Relaxed structures from a DFT study of Gd on Zr's site in ZrO2 (Pca21)

They can include metastable forms and reference structures, such as a clean host or a free molecule. Learned potentials proposed many of the starting structures, and made any amorphous part.

A periodic cell (GdO64Zr31, charge -1), relaxed in HSE06:
96
Lattice="10.5722 0 0 5.2861 -10.1442 0 5.2861 0 -10.1948" pbc="T T T"
Zr 16.017 -8.952 -10.19
Gd 10.685 -8.928 -10.169
Zr 16.024 -3.884 -10.181
Zr 13.356 -1.207 -10.174
O 14.65 -9.971 -8.913
O 12.003 -5.257 -8.926
O 17.294 -5.253 -8.908
O 9.353 -4.9 -8.923
O 14.66 -4.909 -8.916
O 11.976 -0.193 -8.92
O 19.843 -10.065 -8.835
O 6.757 -0.229 -8.848
O 16.591 -7.95 -8.374
O 8.687 -7.32 -8.43
O 13.953 -7.291 -8.394
O 5.995 -2.887 -8.364
O 11.286 -2.882 -8.378
O 13.934 -2.267 -8.38
O 8.655 -2.221 -8.377
O 11.346 -7.915 -8.2
Zr 18.335 -8.984 -7.651
Zr 10.398 -1.196 -7.652
Zr 13.054 -8.963 -7.615
Zr 10.399 -6.254 -7.629
Zr 15.697 -6.268 -7.649
Zr 7.761 -3.887 -7.645
Zr 13.046 -3.91 -7.642
Zr 5.117 -1.202 -7.62
O 14.428 -9.986 -6.359
O 6.489 -5.252 -6.367
O 11.775 -5.257 -6.357
O 9.126 -4.9 -6.365
O 14.422 -4.908 -6.373
O 11.779 -0.183 -6.38
O 9.134 -9.967 -6.332
O 6.484 -0.185 -6.333
O 12.532 -7.977 -5.754
O 7.22 -7.944 -5.839
O 9.859 -7.266 -5.815
O 15.147 -7.278 -5.84
O 7.211 -2.87 -5.833
O 12.5 -2.879 -5.823
O 4.563 -2.21 -5.821
O 9.856 -2.211 -5.833
Zr 10.737 -8.955 -5.085
Zr 16.028 -8.962 -5.099
Zr 8.096 -6.267 -5.087
Zr 13.382 -6.265 -5.087
Zr 5.454 -3.89 -5.098
Zr 10.735 -3.886 -5.089
Zr 8.095 -1.19 -5.084
Zr 13.376 -1.188 -5.086
O 9.374 -9.976 -3.807
O 14.66 -9.968 -3.821
O 6.735 -5.231 -3.829
O 12.01 -5.244 -3.816
O 9.371 -4.896 -3.82
O 14.649 -4.889 -3.833
O 6.726 -0.181 -3.802
O 12.006 -0.161 -3.849
O 6 -7.935 -3.294
O 11.278 -7.947 -3.265
O 8.661 -7.275 -3.3
O 13.925 -7.27 -3.293
O 5.995 -2.865 -3.288
O 11.279 -2.865 -3.284
O 3.351 -2.189 -3.272
O 8.645 -2.213 -3.297
Zr 5.113 -6.24 -2.554
Zr 7.77 -8.961 -2.548
Zr 13.044 -8.958 -2.547
Zr 10.41 -6.257 -2.546
Zr 7.761 -3.884 -2.548
Zr 13.04 -3.868 -2.543
Zr 5.125 -1.18 -2.531
Zr 10.409 -1.182 -2.536
O 14.347 -10.05 -1.31
O 9.151 -9.942 -1.262
O 6.487 -5.216 -1.285
O 11.782 -5.243 -1.273
O 9.136 -4.888 -1.276
O 3.843 -4.801 -1.283
O 1.287 -0.257 -1.326
O 6.469 -0.165 -1.263
O 7.292 -7.879 -0.814
O 4.516 -7.109 -0.81
O 12.517 -7.954 -0.728
O 9.901 -7.244 -0.726
O 1.926 -2.884 -0.707
O 7.2 -2.87 -0.744
O 4.575 -2.176 -0.719
O 9.859 -2.208 -0.724
Zr 8.107 -6.254 -0.005
Zr 13.383 -6.232 -0.025
Zr 5.436 -3.883 -0.003
Zr 2.799 -1.171 0

A periodic cell (GdO64Zr31, net moment 1 μB), relaxed in HSE06:
96
Lattice="10.5722 0 0 5.2861 -10.1442 0 5.2861 0 -10.1948" pbc="T T T"
Zr 16.022 -3.889 -10.182
Zr 13.36 -1.205 -10.177
O 14.658 -9.971 -8.892
O 17.299 -5.258 -8.9
O 11.979 -5.244 -8.931
O 9.329 -4.862 -8.921
O 14.649 -4.946 -8.918
O 11.984 -0.181 -8.917
O 19.856 -10.054 -8.83
O 6.745 -0.216 -8.842
O 16.56 -7.928 -8.374
O 8.771 -7.341 -8.44
O 13.799 -7.334 -8.406
O 5.983 -2.893 -8.363
O 11.283 -2.884 -8.381
O 13.93 -2.269 -8.385
O 8.645 -2.197 -8.36
O 11.495 -7.804 -8.259
Zr 13.098 -9.08 -7.569
Zr 18.337 -8.984 -7.645
Zr 15.711 -6.237 -7.624
Zr 10.358 -6.142 -7.616
Zr 7.742 -3.861 -7.649
Zr 13.047 -3.909 -7.639
Zr 5.102 -1.207 -7.621
Zr 10.418 -1.21 -7.641
O 6.476 -5.248 -6.37
O 11.769 -5.246 -6.352
O 9.119 -4.895 -6.369
O 14.414 -4.915 -6.373
O 11.785 -0.175 -6.38
O 9.13 -9.965 -6.333
O 14.443 -10.018 -6.331
O 6.479 -0.184 -6.337
O 7.219 -7.932 -5.855
O 9.869 -7.27 -5.859
O 15.133 -7.296 -5.868
O 12.532 -8 -5.752
O 7.208 -2.873 -5.827
O 12.503 -2.874 -5.829
O 4.561 -2.211 -5.825
O 9.862 -2.223 -5.826
Zr 16.035 -8.961 -5.092
Zr 10.736 -8.945 -5.073
Zr 8.1 -6.277 -5.077
Zr 13.374 -6.283 -5.088
Zr 5.444 -3.885 -5.087
Zr 10.747 -3.876 -5.066
Zr 8.098 -1.217 -5.054
Zr 13.379 -1.189 -5.082
O 9.378 -9.979 -3.804
O 14.666 -9.971 -3.812
O 12.016 -5.251 -3.809
O 6.738 -5.234 -3.836
O 9.376 -4.903 -3.821
O 14.65 -4.897 -3.834
O 6.729 -0.184 -3.8
O 12.01 -0.163 -3.847
O 6.011 -7.931 -3.314
O 11.282 -7.948 -3.26
O 8.678 -7.284 -3.319
O 13.934 -7.279 -3.304
O 5.999 -2.865 -3.287
O 11.29 -2.868 -3.277
O 3.359 -2.194 -3.272
O 8.657 -2.22 -3.292
Zr 7.779 -8.966 -2.555
Zr 5.115 -6.246 -2.562
Zr 7.761 -3.886 -2.556
Zr 13.048 -8.96 -2.548
Zr 10.419 -6.256 -2.542
Zr 13.049 -3.87 -2.541
Zr 5.128 -1.176 -2.529
Zr 10.418 -1.186 -2.534
O 14.354 -10.049 -1.31
O 9.155 -9.936 -1.254
O 6.495 -5.214 -1.293
O 11.787 -5.245 -1.267
O 9.139 -4.883 -1.284
O 3.85 -4.801 -1.282
O 1.295 -0.259 -1.329
O 6.475 -0.165 -1.26
O 7.27 -7.863 -0.855
O 4.509 -7.112 -0.826
O 12.511 -7.948 -0.724
O 9.877 -7.239 -0.711
O 1.928 -2.887 -0.698
O 7.198 -2.866 -0.748
O 4.571 -2.167 -0.713
O 9.862 -2.208 -0.719
Gd 5.399 -8.936 -0.012
Zr 10.732 -8.948 -0.001
Zr 8.072 -6.238 -0.048
Zr 13.387 -6.229 -0.034
Zr 5.44 -3.872 -0.018
Zr 2.8 -1.173 0

A periodic cell (GdO64Zr31, charge +1), relaxed in DD-RSH-CAM:
96
Lattice="10.5722 0 0 5.2861 -10.1442 0 5.2861 0 -10.1948" pbc="T T T"
Zr 15.989 -8.949 -10.175
Zr 10.715 -3.885 -10.174
Zr 16 -3.819 -10.159
Zr 8.082 -1.181 -10.181
Zr 18.51 -6.191 -10.096
Zr 13.449 -6.123 -10.131
Zr 13.317 -1.213 -10.146
Gd 10.62 -9.108 -10.002
O 14.677 -9.988 -8.91
O 12.012 -5.231 -8.914
O 17.29 -5.204 -8.863
O 9.347 -4.923 -8.909
O 14.678 -4.934 -8.899
O 11.972 -0.156 -8.917
O 6.786 -0.228 -8.825
O 14.52 -0.011 -8.738
O 8.793 -7.426 -8.62
O 16.649 -7.865 -8.471
O 13.972 -7.316 -8.452
O 6.007 -2.865 -8.364
O 11.294 -2.853 -8.427
O 13.941 -2.338 -8.416
O 8.671 -2.235 -8.411
O 11.377 -7.914 -8.176
Zr 18.331 -8.994 -7.64
Zr 13.059 -8.943 -7.582
Zr 10.402 -6.269 -7.615
Zr 15.686 -6.282 -7.599
Zr 13.023 -3.892 -7.591
Zr 7.777 -3.846 -7.596
Zr 10.391 -1.208 -7.635
Zr 5.11 -1.254 -7.545
O 6.45 -5.225 -6.354
O 9.086 -4.94 -6.353
O 14.372 -4.943 -6.354
O 11.752 -0.163 -6.386
O 9.095 -9.987 -6.282
O 14.402 -10.01 -6.348
O 11.725 -5.251 -6.326
O 6.453 -0.168 -6.316
O 17.753 -7.901 -5.946
O 9.81 -7.308 -5.872
O 15.106 -7.311 -5.875
O 7.176 -2.826 -5.858
O 9.819 -2.253 -5.862
O 12.452 -2.858 -5.847
O 4.511 -2.245 -5.836
O 12.519 -7.964 -5.738
Zr 10.722 -8.953 -5.074
Zr 16.011 -8.965 -5.108
Zr 8.087 -6.302 -5.088
Zr 5.446 -3.874 -5.104
Zr 10.716 -3.879 -5.051
Zr 8.084 -1.179 -5.064
Zr 13.355 -1.216 -5.07
Zr 13.362 -6.274 -5.038
O 12.015 -0.155 -3.859
O 9.365 -9.989 -3.775
O 14.678 -9.969 -3.808
O 6.742 -5.208 -3.844
O 12.036 -5.231 -3.77
O 9.376 -4.923 -3.798
O 14.663 -4.858 -3.826
O 6.726 -0.162 -3.794
O 6.095 -7.891 -3.434
O 11.304 -7.902 -3.295
O 8.674 -7.318 -3.332
O 14.033 -7.287 -3.261
O 11.306 -2.853 -3.274
O 6.021 -2.828 -3.337
O 3.348 -2.22 -3.28
O 8.677 -2.206 -3.315
Zr 5.241 -6.18 -2.689
Zr 7.773 -9.022 -2.623
Zr 13.041 -8.944 -2.554
Zr 10.394 -6.262 -2.533
Zr 13.053 -3.89 -2.498
Zr 7.764 -3.839 -2.543
Zr 5.124 -1.199 -2.524
Zr 10.402 -1.179 -2.519
O 14.302 -10.034 -1.275
O 3.832 -5.139 -1.261
O 6.495 -5.071 -1.333
O 1.275 -0.21 -1.322
O 6.408 -0.115 -1.256
O 9.085 -9.938 -1.236
O 11.706 -5.224 -1.221
O 9.127 -4.839 -1.243
O 6.946 -7.654 -0.892
O 5.561 -7.248 -0.898
O 12.562 -7.881 -0.787
O 9.738 -7.301 -0.783
O 7.173 -2.798 -0.783
O 4.52 -2.262 -0.79
O 1.934 -2.905 -0.705
O 9.862 -2.167 -0.725

A periodic cell (GdO64Zr31, charge -1), relaxed in DD-RSH-CAM:
96
Lattice="10.5722 0 0 5.2861 -10.1442 0 5.2861 0 -10.1948" pbc="T T T"
Gd 10.677 -8.919 -10.153
Zr 16.013 -8.947 -10.175
Zr 13.394 -6.259 -10.185
Zr 10.717 -3.876 -10.185
Zr 16.022 -3.879 -10.165
Zr 8.081 -1.176 -10.183
Zr 13.351 -1.217 -10.157
O 14.674 -9.991 -8.905
O 12.03 -5.235 -8.92
O 17.321 -5.233 -8.899
O 9.379 -4.922 -8.915
O 14.688 -4.932 -8.909
O 11.998 -0.175 -8.913
O 19.857 -10.092 -8.816
O 6.782 -0.211 -8.836
O 8.705 -7.347 -8.456
O 16.609 -7.929 -8.398
O 13.973 -7.314 -8.419
O 6.01 -2.865 -8.386
O 11.301 -2.859 -8.402
O 13.95 -2.295 -8.405
O 8.668 -2.242 -8.402
O 11.371 -7.884 -8.215
Zr 13.057 -8.954 -7.599
Zr 18.337 -8.982 -7.637
Zr 10.402 -6.259 -7.613
Zr 15.703 -6.275 -7.634
Zr 7.764 -3.88 -7.631
Zr 13.048 -3.904 -7.627
Zr 5.119 -1.211 -7.6
Zr 10.399 -1.202 -7.638
O 6.462 -5.231 -6.359
O 9.099 -4.92 -6.357
O 14.395 -4.929 -6.366
O 11.751 -0.163 -6.375
O 9.108 -9.985 -6.319
O 14.401 -10.006 -6.35
O 11.748 -5.236 -6.349
O 6.457 -0.165 -6.323
O 7.205 -7.922 -5.864
O 15.132 -7.301 -5.864
O 7.195 -2.846 -5.856
O 9.84 -2.233 -5.856
O 12.516 -7.957 -5.772
O 9.843 -7.289 -5.838
O 12.483 -2.856 -5.847
O 4.546 -2.233 -5.841
Zr 16.025 -8.957 -5.086
Zr 10.734 -8.949 -5.068
Zr 8.093 -6.275 -5.074
Zr 13.379 -6.272 -5.073
Zr 5.453 -3.884 -5.085
Zr 10.732 -3.879 -5.074
Zr 8.091 -1.196 -5.069
Zr 13.372 -1.194 -5.071
O 9.4 -9.995 -3.796
O 14.688 -9.988 -3.811
O 6.761 -5.211 -3.824
O 12.036 -5.224 -3.807
O 9.398 -4.917 -3.812
O 14.675 -4.909 -3.827
O 6.753 -0.161 -3.793
O 12.034 -0.138 -3.846
O 6.018 -7.912 -3.32
O 11.295 -7.926 -3.286
O 8.679 -7.297 -3.323
O 13.943 -7.294 -3.32
O 6.01 -2.843 -3.31
O 11.296 -2.842 -3.306
O 3.366 -2.21 -3.293
O 8.659 -2.236 -3.319
Zr 7.775 -8.955 -2.535
Zr 13.046 -8.95 -2.532
Zr 10.414 -6.263 -2.531
Zr 5.116 -6.245 -2.542
Zr 7.764 -3.878 -2.533
Zr 13.043 -3.86 -2.526
Zr 5.129 -1.185 -2.516
Zr 10.413 -1.19 -2.521
O 14.325 -10.068 -1.3
O 9.128 -9.958 -1.252
O 6.459 -5.194 -1.28
O 11.757 -5.225 -1.263
O 9.111 -4.908 -1.269
O 3.817 -4.816 -1.272
O 1.269 -0.244 -1.324
O 6.445 -0.144 -1.256
O 7.275 -7.85 -0.84
O 4.488 -7.128 -0.84
O 7.183 -2.847 -0.767
O 12.501 -7.933 -0.749
O 9.885 -7.266 -0.749
O 1.91 -2.863 -0.728
O 4.559 -2.195 -0.742
O 9.844 -2.231 -0.745
Zr 13.381 -6.238 -0.013

A periodic cell (GdO64Zr31, net moment 1 μB), relaxed in DD-RSH-CAM:
96
Lattice="10.5722 0 0 5.2861 -10.1442 0 5.2861 0 -10.1948" pbc="T T T"
Zr 16.018 -8.948 -10.182
Zr 16.017 -3.886 -10.17
Zr 8.082 -1.177 -10.18
Zr 13.358 -1.217 -10.158
O 14.69 -9.99 -8.879
O 11.982 -5.25 -8.913
O 17.31 -5.239 -8.894
O 14.667 -4.958 -8.909
O 9.335 -4.867 -8.915
O 12.011 -0.169 -8.911
O 19.878 -10.071 -8.814
O 6.775 -0.176 -8.837
O 8.787 -7.358 -8.463
O 16.592 -7.911 -8.402
O 13.824 -7.343 -8.426
O 6 -2.863 -8.391
O 11.298 -2.867 -8.409
O 13.945 -2.294 -8.409
O 8.655 -2.214 -8.383
O 11.453 -7.802 -8.265
Zr 13.134 -9.05 -7.558
Zr 18.343 -8.979 -7.636
Zr 15.702 -6.257 -7.618
Zr 10.33 -6.112 -7.587
Zr 7.732 -3.851 -7.641
Zr 13.046 -3.905 -7.624
Zr 5.112 -1.208 -7.602
Zr 10.424 -1.22 -7.629
O 6.439 -5.227 -6.363
O 9.082 -4.913 -6.362
O 14.381 -4.937 -6.365
O 11.765 -0.157 -6.377
O 9.111 -9.979 -6.319
O 14.425 -10.036 -6.321
O 11.735 -5.217 -6.339
O 6.458 -0.154 -6.336
O 7.206 -7.911 -5.878
O 9.852 -7.289 -5.883
O 15.117 -7.326 -5.894
O 7.187 -2.846 -5.854
O 12.487 -2.847 -5.854
O 12.516 -7.972 -5.776
O 4.549 -2.231 -5.848
O 9.846 -2.244 -5.848
Zr 16.036 -8.96 -5.077
Zr 10.735 -8.939 -5.062
Zr 8.091 -6.287 -5.062
Zr 13.374 -6.288 -5.07
Zr 5.442 -3.88 -5.073
Zr 13.379 -1.193 -5.069
Zr 10.745 -3.861 -5.044
Zr 8.094 -1.222 -5.043
O 9.404 -9.994 -3.789
O 14.694 -9.995 -3.803
O 6.766 -5.215 -3.827
O 12.045 -5.228 -3.797
O 9.403 -4.924 -3.813
O 14.681 -4.917 -3.822
O 6.756 -0.165 -3.795
O 12.042 -0.139 -3.846
O 6.034 -7.908 -3.338
O 11.306 -7.923 -3.286
O 8.695 -7.309 -3.34
O 13.957 -7.305 -3.333
O 6.02 -2.843 -3.309
O 11.311 -2.843 -3.297
O 3.376 -2.216 -3.295
O 8.675 -2.247 -3.318
Zr 5.126 -6.255 -2.551
Zr 7.787 -8.964 -2.538
Zr 13.052 -8.953 -2.535
Zr 10.424 -6.261 -2.527
Zr 7.767 -3.885 -2.537
Zr 13.058 -3.862 -2.521
Zr 5.135 -1.184 -2.517
Zr 10.419 -1.194 -2.518
O 14.332 -10.068 -1.3
O 6.472 -5.199 -1.281
O 11.768 -5.232 -1.257
O 9.12 -4.902 -1.274
O 3.83 -4.819 -1.267
O 1.279 -0.251 -1.326
O 6.454 -0.149 -1.257
O 9.134 -9.951 -1.239
O 7.247 -7.845 -0.862
O 4.483 -7.139 -0.852
O 7.181 -2.847 -0.769
O 12.494 -7.929 -0.749
O 9.866 -7.266 -0.741
O 1.914 -2.869 -0.717
O 4.554 -2.188 -0.738
O 9.845 -2.232 -0.744
Gd 5.383 -8.95 -0.022
Zr 8.085 -6.253 -0.017
Zr 13.378 -6.237 -0.02
Zr 5.433 -3.868 -0.01
